Relaxed structures: MgScZrIr

In MgScZrIr, one Mg atom in 8 was replaced by Zn, In or Pb. All runs used one cell of 32 atoms, in which the atoms and the lattice relaxed.

MgScZrIr (F-43m), relaxed in SOGGA (VASP):
{"group": "F-43m", "cell": {"a": 6.632}, "sites": [["Ir", "4c", 0.25, 0.25, 0.25], ["Mg", "4d", 0.25, 0.25, 0.75], ["Sc", "4a", 0, 0, 0], ["Zr", "4b", 0, 0, 0.5]]}

MgScZrIr (F-43m), relaxed in r2SCAN+rVV10+SOC (our DFT code):
{"group": "F-43m", "cell": {"a": 6.68}, "sites": [["Ir", "4c", 0.25, 0.25, 0.25], ["Mg", "4d", 0.25, 0.25, 0.75], ["Sc", "4a", 0, 0, 0], ["Zr", "4b", 0, 0, 0.5]]}

MgScZrIr (F-43m), relaxed in HISS (our DFT code):
{"group": "F-43m", "cell": {"a": 6.673}, "sites": [["Ir", "4c", 0.25, 0.25, 0.25], ["Mg", "4d", 0.25, 0.25, 0.75], ["Sc", "4a", 0, 0, 0], ["Zr", "4b", 0, 0, 0.5]]}

Zn substituting for Mg in MgScZrIr (F-43m), 1 in 8, relaxed in r2SCAN (our DFT code):
{"group": "F-43m", "cell": {"a": 13.367}, "sites": [["Ir", "4a", 0, 0, 0], ["Ir", "4b", 0, 0, 0.5], ["Ir", "24g", 0.0028, 0.25, 0.25], ["Mg", "4c", 0.25, 0.25, 0.25], ["Mg", "24f", 0, 0, 0.2496], ["Sc", "16e", 0.1242, 0.1242, 0.1242], ["Sc", "16e", 0.1275, 0.1275, 0.6275], ["Zn", "4d", 0.25, 0.25, 0.75], ["Zr", "16e", 0.1243, 0.1243, 0.3757], ["Zr", "16e", 0.1274, 0.1274, 0.8726]]}

Zn substituting for Mg in MgScZrIr (F-43m), 1 in 8, relaxed in PBEsol (our DFT code):
{"group": "F-43m", "cell": {"a": 13.253}, "sites": [["Ir", "4a", 0, 0, 0], ["Ir", "4b", 0, 0, 0.5], ["Ir", "24g", 0.0034, 0.25, 0.25], ["Mg", "4c", 0.25, 0.25, 0.25], ["Mg", "24f", 0, 0, 0.2497], ["Sc", "16e", 0.1243, 0.1243, 0.1243], ["Sc", "16e", 0.1277, 0.1277, 0.6277], ["Zn", "4d", 0.25, 0.25, 0.75], ["Zr", "16e", 0.1243, 0.1243, 0.3757], ["Zr", "16e", 0.1275, 0.1275, 0.8725]]}

Zn substituting for Mg in MgScZrIr (F-43m), 1 in 8, relaxed in SOGGA (VASP):
{"group": "F-43m", "cell": {"a": 13.234}, "sites": [["Ir", "4a", 0, 0, 0], ["Ir", "4b", 0, 0, 0.5], ["Ir", "24g", 0.003, 0.25, 0.25], ["Mg", "4c", 0.25, 0.25, 0.25], ["Mg", "24f", 0, 0, 0.2497], ["Sc", "16e", 0.1243, 0.1243, 0.1243], ["Sc", "16e", 0.1276, 0.1276, 0.6276], ["Zn", "4d", 0.25, 0.25, 0.75], ["Zr", "16e", 0.1243, 0.1243, 0.3757], ["Zr", "16e", 0.1274, 0.1274, 0.8726]]}

Zn substituting for Mg in MgScZrIr (F-43m), 1 in 8, relaxed in r2SCAN+rVV10+SOC (our DFT code):
{"group": "F-43m", "cell": {"a": 13.329}, "sites": [["Ir", "4a", 0, 0, 0], ["Ir", "4b", 0, 0, 0.5], ["Ir", "24g", 0.0028, 0.25, 0.25], ["Mg", "4c", 0.25, 0.25, 0.25], ["Mg", "24f", 0, 0, 0.2496], ["Sc", "16e", 0.1243, 0.1243, 0.1243], ["Sc", "16e", 0.1275, 0.1275, 0.6275], ["Zn", "4d", 0.25, 0.25, 0.75], ["Zr", "16e", 0.1242, 0.1242, 0.3758], ["Zr", "16e", 0.1274, 0.1274, 0.8726]]}

Zn substituting for Mg in MgScZrIr (F-43m), 1 in 8, relaxed in HISS (our DFT code):
{"group": "F-43m", "cell": {"a": 13.322}, "sites": [["Ir", "4a", 0, 0, 0], ["Ir", "4b", 0, 0, 0.5], ["Ir", "24g", 0.001, 0.25, 0.25], ["Mg", "4c", 0.25, 0.25, 0.25], ["Mg", "24f", 0, 0, 0.2496], ["Sc", "16e", 0.1244, 0.1244, 0.1244], ["Sc", "16e", 0.1269, 0.1269, 0.6269], ["Zn", "4d", 0.25, 0.25, 0.75], ["Zr", "16e", 0.1242, 0.1242, 0.3758], ["Zr", "16e", 0.1266, 0.1266, 0.8734]]}

In substituting for Mg in MgScZrIr (F-43m), 1 in 8, relaxed in r2SCAN (our DFT code):
{"group": "F-43m", "cell": {"a": 13.428}, "sites": [["In", "4d", 0.25, 0.25, 0.75], ["Ir", "4a", 0, 0, 0], ["Ir", "4b", 0, 0, 0.5], ["Ir", "24g", 0.0048, 0.25, 0.25], ["Mg", "4c", 0.25, 0.25, 0.25], ["Mg", "24f", 0, 0, 0.2502], ["Sc", "16e", 0.1247, 0.1247, 0.6247], ["Sc", "16e", 0.1251, 0.1251, 0.1251], ["Zr", "16e", 0.1242, 0.1242, 0.8758], ["Zr", "16e", 0.1252, 0.1252, 0.3748]]}

In substituting for Mg in MgScZrIr (F-43m), 1 in 8, relaxed in PBEsol (our DFT code):
{"group": "F-43m", "cell": {"a": 13.307}, "sites": [["In", "4d", 0.25, 0.25, 0.75], ["Ir", "4a", 0, 0, 0], ["Ir", "4b", 0, 0, 0.5], ["Ir", "24g", 0.0042, 0.25, 0.25], ["Mg", "4c", 0.25, 0.25, 0.25], ["Mg", "24f", 0, 0, 0.2503], ["Sc", "16e", 0.1245, 0.1245, 0.6245], ["Sc", "16e", 0.1249, 0.1249, 0.1249], ["Zr", "16e", 0.124, 0.124, 0.876], ["Zr", "16e", 0.1251, 0.1251, 0.3749]]}

In substituting for Mg in MgScZrIr (F-43m), 1 in 8, relaxed in SOGGA (VASP):
{"group": "F-43m", "cell": {"a": 13.287}, "sites": [["In", "4d", 0.25, 0.25, 0.75], ["Ir", "4a", 0, 0, 0], ["Ir", "4b", 0, 0, 0.5], ["Ir", "24g", 0.0039, 0.25, 0.25], ["Mg", "4c", 0.25, 0.25, 0.25], ["Mg", "24f", 0, 0, 0.2503], ["Sc", "16e", 0.1246, 0.1246, 0.6246], ["Sc", "16e", 0.1249, 0.1249, 0.1249], ["Zr", "16e", 0.1241, 0.1241, 0.8759], ["Zr", "16e", 0.1251, 0.1251, 0.3749]]}

In substituting for Mg in MgScZrIr (F-43m), 1 in 8, relaxed in r2SCAN+rVV10+SOC (our DFT code):
{"group": "F-43m", "cell": {"a": 13.385}, "sites": [["In", "4d", 0.25, 0.25, 0.75], ["Ir", "4a", 0, 0, 0], ["Ir", "4b", 0, 0, 0.5], ["Ir", "24g", 0.004, 0.25, 0.25], ["Mg", "4c", 0.25, 0.25, 0.25], ["Mg", "24f", 0, 0, 0.2502], ["Sc", "16e", 0.1247, 0.1247, 0.6247], ["Sc", "16e", 0.1251, 0.1251, 0.1251], ["Zr", "16e", 0.1241, 0.1241, 0.8759], ["Zr", "16e", 0.1251, 0.1251, 0.3749]]}

In substituting for Mg in MgScZrIr (F-43m), 1 in 8, relaxed in HSE06 (our DFT code):
{"group": "F-43m", "cell": {"a": 13.375}, "sites": [["In", "4d", 0.25, 0.25, 0.75], ["Ir", "4a", 0, 0, 0], ["Ir", "4b", 0, 0, 0.5], ["Ir", "24g", 0.0022, 0.25, 0.25], ["Mg", "4c", 0.25, 0.25, 0.25], ["Mg", "24f", 0, 0, 0.2501], ["Sc", "16e", 0.1242, 0.1242, 0.6242], ["Sc", "16e", 0.1251, 0.1251, 0.1251], ["Zr", "16e", 0.1236, 0.1236, 0.8764], ["Zr", "16e", 0.1249, 0.1249, 0.3751]]}

Pb substituting for Mg in MgScZrIr (F-43m), 1 in 8, relaxed in r2SCAN (our DFT code):
{"group": "F-43m", "cell": {"a": 13.456}, "sites": [["Ir", "4a", 0, 0, 0], ["Ir", "4b", 0, 0, 0.5], ["Ir", "24g", 0.0076, 0.25, 0.25], ["Mg", "4c", 0.25, 0.25, 0.25], ["Mg", "24f", 0, 0, 0.2503], ["Pb", "4d", 0.25, 0.25, 0.75], ["Sc", "16e", 0.1236, 0.1236, 0.6236], ["Sc", "16e", 0.1255, 0.1255, 0.1255], ["Zr", "16e", 0.1229, 0.1229, 0.8771], ["Zr", "16e", 0.1255, 0.1255, 0.3745]]}

Pb substituting for Mg in MgScZrIr (F-43m), 1 in 8, relaxed in PBEsol (our DFT code):
{"group": "F-43m", "cell": {"a": 13.333}, "sites": [["Ir", "4a", 0, 0, 0], ["Ir", "4b", 0, 0, 0.5], ["Ir", "24g", 0.0074, 0.25, 0.25], ["Mg", "4c", 0.25, 0.25, 0.25], ["Mg", "24f", 0, 0, 0.2504], ["Pb", "4d", 0.25, 0.25, 0.75], ["Sc", "16e", 0.1236, 0.1236, 0.6236], ["Sc", "16e", 0.1251, 0.1251, 0.1251], ["Zr", "16e", 0.123, 0.123, 0.877], ["Zr", "16e", 0.1254, 0.1254, 0.3746]]}

Pb substituting for Mg in MgScZrIr (F-43m), 1 in 8, relaxed in SOGGA (VASP):
{"group": "F-43m", "cell": {"a": 13.311}, "sites": [["Ir", "4a", 0, 0, 0], ["Ir", "4b", 0, 0, 0.5], ["Ir", "24g", 0.0065, 0.25, 0.25], ["Mg", "4c", 0.25, 0.25, 0.25], ["Mg", "24f", 0, 0, 0.2504], ["Pb", "4d", 0.25, 0.25, 0.75], ["Sc", "16e", 0.1236, 0.1236, 0.6236], ["Sc", "16e", 0.1251, 0.1251, 0.1251], ["Zr", "16e", 0.123, 0.123, 0.877], ["Zr", "16e", 0.1253, 0.1253, 0.3747]]}

Pb substituting for Mg in MgScZrIr (F-43m), 1 in 8, relaxed in r2SCAN+rVV10+SOC (our DFT code):
{"group": "F-43m", "cell": {"a": 13.41}, "sites": [["Ir", "4a", 0, 0, 0], ["Ir", "4b", 0, 0, 0.5], ["Ir", "24g", 0.0072, 0.25, 0.25], ["Mg", "4c", 0.25, 0.25, 0.25], ["Mg", "24f", 0, 0, 0.2503], ["Pb", "4d", 0.25, 0.25, 0.75], ["Sc", "16e", 0.1239, 0.1239, 0.6239], ["Sc", "16e", 0.1253, 0.1253, 0.1253], ["Zr", "16e", 0.1231, 0.1231, 0.8769], ["Zr", "16e", 0.1253, 0.1253, 0.3747]]}

Pb substituting for Mg in MgScZrIr (F-43m), 1 in 8, relaxed in HSE06 (our DFT code):
{"group": "F-43m", "cell": {"a": 13.4}, "sites": [["Ir", "4a", 0, 0, 0], ["Ir", "4b", 0, 0, 0.5], ["Ir", "24g", 0.006, 0.25, 0.25], ["Mg", "4c", 0.25, 0.25, 0.25], ["Mg", "24f", 0, 0, 0.2503], ["Pb", "4d", 0.25, 0.25, 0.75], ["Sc", "16e", 0.1234, 0.1234, 0.6234], ["Sc", "16e", 0.1253, 0.1253, 0.1253], ["Zr", "16e", 0.1228, 0.1228, 0.8772], ["Zr", "16e", 0.1253, 0.1253, 0.3747]]}
